Computed properties of Pt3Mg2In (P4/mmm)

Pt3Mg2In was modelled from Rh3Zn2In (P4/mmm) by replacing Zn by Mg, then replacing Rh by Pt.

How was it computed?
The geometry is from r2SCAN (our DFT code, 500 eV cutoff) under symmetry constraints. Values from the hybrid HSE06 (our DFT code), PBEsol (our DFT code) and the machine-learned potential PET-OMat-S follow a separate relaxation.

Computing times, on virtual CPUs of a shared Intel Xeon server
Method | k-points | One run
r2SCAN (our DFT code) | 12×12×4 | 2.6 min on 1 CPU
r2SCAN (VASP) | 12×12×4 | not given
PBEsol (our DFT code) | 12×12×4 | 1.8 min on 1 CPU
rMS-RPBEl (VASP) | 12×12×4 | not given
r2SCAN+D3(BJ)-ATM (our DFT code) | 12×12×4 | 3.3 min on 1 CPU
HSE12 (our DFT code) | 11×11×4 | 2.4 min on 6 CPUs
HSE06 (our DFT code) | 11×11×4 | 1.7 min on 6 CPUs
PET-OMat-S | n/a | 2.4 s on 1 CPU
One run is the wall time to compute the 6-atom cell from scratch, at fixed geometry with those k-points, plus any analysis of its bands, orbitals and charges, which differs between methods.

HSE06 tends to make a metal's bands too wide and its moments too large, so a GGA is often nearer to measurement. The density of states is a broadened average over interpolated bands, and can be 20% or more from the value at the Fermi level itself.

Where are the atoms?
The crystal is tetragonal (P4/mmm). Its primitive cell in extended XYZ format, in Å:
6
Lattice="3.3235 0 0 0 3.3235 0 0 0 8.8636" pbc="T T T"
Mg 1.662 1.662 1.439
Mg 1.662 1.662 7.425
Pt 0 0 0
Pt 0 0 2.908
Pt 0 0 5.956
In 1.662 1.662 4.432

What is known of its stability?
At 0 K, PBEsol finds it unstable against strain.

What does the calculation predict?
Property | Method and value
Formation energy (eV/atom) | r2SCAN gives −0.765, HSE06 gives −0.842, PBEsol gives −0.678, PET-OMat-S gives −0.698
Volume per atom (Å³) | r2SCAN gives 16.32, HSE06 gives 16.33, PBEsol gives 16.14, PET-OMat-S gives 16.78
Density of states within 0.4 eV of E_F (states/eV per atom) | r2SCAN gives 0.26, HSE06 gives 0.23, PBEsol gives 0.28

It has no band gap in r2SCAN. It has none in HSE12 or HSE06 either.